Relaxed structures: HfZrO4

The amount of Y in HfZrO4 was varied, by putting it in place of one Zr atom in cells of 54 and 30 atoms. In each cell the atoms and the lattice relaxed.

Y substituting for Zr in HfZrO4 (I-4m2), 11.1% Y, relaxed in r2SCAN:
{"group": "I-4m2", "cell": {"a": 12.054, "c": 10.655}, "sites": [["Hf", "2d", 0, 0.5, 0.75], ["Hf", "8h", 0.1666, 0.3334, 0.25], ["Hf", "8i", 0, 0.1666, 0.7478], ["O", "4e", 0, 0, 0.2163], ["O", "4f", 0, 0.5, 0.5507], ["O", "8i", 0, 0.1683, 0.5471], ["O", "8i", 0, 0.1737, 0.943], ["O", "8i", 0, 0.3327, 0.2032], ["O", "8i", 0, 0.3348, 0.7939], ["O", "16j", 0.1663, 0.3336, 0.4498], ["O", "16j", 0.1671, 0.168, 0.7024], ["Y", "2a", 0, 0, 0], ["Zr", "8g", 0.1671, 0.1671, 0.5], ["Zr", "8i", 0, 0.334, 0.9989]]}

Y substituting for Zr in HfZrO4 (I-4m2), 11.1% Y, relaxed in PBEsol:
{"group": "I-4m2", "cell": {"a": 12.018, "c": 10.621}, "sites": [["Hf", "2d", 0, 0.5, 0.75], ["Hf", "8h", 0.1666, 0.3334, 0.25], ["Hf", "8i", 0, 0.1665, 0.7478], ["O", "4e", 0, 0, 0.2157], ["O", "4f", 0, 0.5, 0.5505], ["O", "8i", 0, 0.1683, 0.5469], ["O", "8i", 0, 0.1735, 0.9433], ["O", "8i", 0, 0.3326, 0.2029], ["O", "8i", 0, 0.3347, 0.7945], ["O", "16j", 0.1663, 0.3336, 0.4501], ["O", "16j", 0.1671, 0.1681, 0.7021], ["Y", "2a", 0, 0, 0], ["Zr", "8g", 0.1671, 0.1671, 0.5], ["Zr", "8i", 0, 0.334, 0.9989]]}

Y substituting for Zr in HfZrO4 (I-4m2), 20% Y, spin-polarized, relaxed in r2SCAN:
{"group": "I-4", "cell": {"a": 9.014, "c": 10.692}, "sites": [["Hf", "2d", 0, 0.5, 0.75], ["Hf", "8g", 0.1044, 0.2003, 0.2509], ["O", "4e", 0, 0, 0.2171], ["O", "4f", 0, 0.5, 0.5496], ["O", "8g", 0.0949, 0.7017, 0.2921], ["O", "8g", 0.1011, 0.6969, 0.7018], ["O", "8g", 0.102, 0.2001, 0.451], ["O", "8g", 0.1074, 0.2078, 0.057], ["Y", "2a", 0, 0, 0], ["Zr", "8g", 0.0978, 0.7004, 0.4986]]}

Y substituting for Zr in HfZrO4 (I-4m2), 20% Y, spin-polarized, relaxed in PBEsol:
{"group": "I-4", "cell": {"a": 8.983, "c": 10.658}, "sites": [["Hf", "2d", 0, 0.5, 0.75], ["Hf", "8g", 0.1038, 0.2001, 0.2507], ["O", "4e", 0, 0, 0.2159], ["O", "4f", 0, 0.5, 0.5495], ["O", "8g", 0.0952, 0.7012, 0.2933], ["O", "8g", 0.1012, 0.697, 0.7015], ["O", "8g", 0.1022, 0.1999, 0.4513], ["O", "8g", 0.107, 0.2076, 0.0564], ["Y", "2a", 0, 0, 0], ["Zr", "8g", 0.0976, 0.7004, 0.4985]]}
